Tetragonal SnGe4O5 from first principles

SnGe4O5 was built from SnGe4Se5 (I4/mmm; itself made from GeSe by substitution) by replacing Se by O.

Method
VASP relaxed the cell in PBE, with PBE PAW potentials (O, Ge_d, Sn_d), a 520 eV cutoff, Gaussian smearing of 0.02 eV. A copy was also relaxed with the machine-learned potential MACE-MPA-0.

Computing times, on virtual CPUs of a shared server
Method | k-points | One run
PBE (VASP) | 8×8×8 | 3 min on 2 CPUs
r2SCAN (VASP) | 8×8×8 | 9.3 min on 2 CPUs
MACE-MPA-0 | n/a | under 1 s on 1 CPU
One run is the wall time to compute the 10-atom cell from scratch, at fixed geometry with those k-points, plus any analysis of its bands, orbitals and charges, which differs between methods.

An atom moved by 1.1 Å as the cell relaxed, so its bonds may not be those that it was built with. The cell's proportions changed by 42% as it relaxed. A machine-learned potential finds that this structure, once disturbed, distorts and gains at least 252 meV per atom.

Structure
Tetragonal, I4/mmm (No. 139), with a = 3.306 Å, c = 33.275 Å
Ge 4e (0, 0, 0.1245), 4e (0, 0, 0.3045)
O 4e (0, 0, 0.1818), 4e (0, 0, 0.3619), 2a (0, 0, 0)
Sn 2b (0, 0, 1/2)

Sn has 4 O at 2.34 Å; Ge has 5 O at 1.91 to 2.38 Å.

Stability
At 0 K, MACE-MPA-0 finds it unstable, with imaginary vibration at the zone centre (down to 211i cm⁻¹).

Properties
Formation energy (eV/atom): PBE gives −0.890, MACE-MPA-0 gives −1.029
Volume per atom (Å³): PBE gives 18.18, MACE-MPA-0 gives 16.18

It has no band gap in PBE.